Relaxed structures: CsOs2O6

One point defect at a time was put into CsOs2O6: O vacancy; Cs vacancy. The perfect cell has 36 atoms. Its lattice was held, and the atoms relaxed.

CsOs2O6 (I41/amd), relaxed in PBEsol:
{"group": "I4_1/amd", "origin": 2, "cell": {"a": 7.166, "c": 10.135}, "sites": [["Cs", "4a", 0, 0.25, 0.875], ["O", "8e", 0, 0.25, 0.1868], ["O", "16g", 0.1892, 0.0608, 0.375], ["Os", "8d", 0, 0, 0.5]]}

A neutral O vacancy in CsOs2O6 (I41/amd), 36-atom cell, relaxed in PBEsol:
{"group": "Pmm2", "cell": {"a": 7.166, "b": 7.166, "c": 10.135}, "sites": [["Cs", "1a", 0, 0, 0.4831], ["Cs", "1b", 0, 0.5, 0.7498], ["Cs", "1c", 0.5, 0, 0.2637], ["Cs", "1d", 0.5, 0.5, 0.0057], ["O", "1a", 0, 0, 0.1917], ["O", "1b", 0, 0.5, 0.0658], ["O", "1b", 0, 0.5, 0.425], ["O", "1c", 0.5, 0, 0.5663], ["O", "1c", 0.5, 0, 0.959], ["O", "1d", 0.5, 0.5, 0.311], ["O", "1d", 0.5, 0.5, 0.6911], ["O", "4i", 0.1773, 0.1864, 0.9938], ["O", "4i", 0.1949, 0.3055, 0.2475], ["O", "4i", 0.3093, 0.3111, 0.5002], ["O", "4i", 0.3121, 0.188, 0.7534], ["Os", "2e", 0.2625, 0, 0.8777], ["Os", "2f", 0.2499, 0.5, 0.3736], ["Os", "2g", 0, 0.2505, 0.124], ["Os", "2h", 0.5, 0.2509, 0.6232]]}

A neutral O vacancy in CsOs2O6 (I41/amd), 36-atom cell, relaxed in r2SCAN:
{"group": "Pmm2", "cell": {"a": 7.177, "b": 7.177, "c": 10.15}, "sites": [["Cs", "1a", 0, 0, 0.4851], ["Cs", "1b", 0, 0.5, 0.7484], ["Cs", "1c", 0.5, 0, 0.2631], ["Cs", "1d", 0.5, 0.5, 0.0052], ["O", "1a", 0, 0, 0.191], ["O", "1b", 0, 0.5, 0.065], ["O", "1b", 0, 0.5, 0.4249], ["O", "1c", 0.5, 0, 0.5669], ["O", "1c", 0.5, 0, 0.9598], ["O", "1d", 0.5, 0.5, 0.3122], ["O", "1d", 0.5, 0.5, 0.6909], ["O", "4i", 0.178, 0.1864, 0.994], ["O", "4i", 0.1944, 0.306, 0.2472], ["O", "4i", 0.309, 0.3112, 0.5004], ["O", "4i", 0.3122, 0.1877, 0.7536], ["Os", "2e", 0.2637, 0, 0.8779], ["Os", "2f", 0.2497, 0.5, 0.3735], ["Os", "2g", 0, 0.2506, 0.1236], ["Os", "2h", 0.5, 0.251, 0.6228]]}

A neutral Cs vacancy in CsOs2O6 (I41/amd), 36-atom cell, relaxed in PBEsol:
{"group": "P-4m2", "cell": {"a": 7.166, "c": 10.135}, "sites": [["Cs", "1c", 0.5, 0.5, 0.5], ["Cs", "2g", 0, 0.5, 0.7621], ["O", "2e", 0, 0, 0.3275], ["O", "2f", 0.5, 0.5, 0.1856], ["O", "2g", 0, 0.5, 0.059], ["O", "2g", 0, 0.5, 0.4467], ["O", "4h", 0.3111, 0.3111, 0], ["O", "4i", 0.1961, 0.1961, 0.5], ["O", "8l", 0.1857, 0.3154, 0.251], ["Os", "4j", 0, 0.251, 0.3767], ["Os", "4k", 0.2489, 0.5, 0.1243]]}
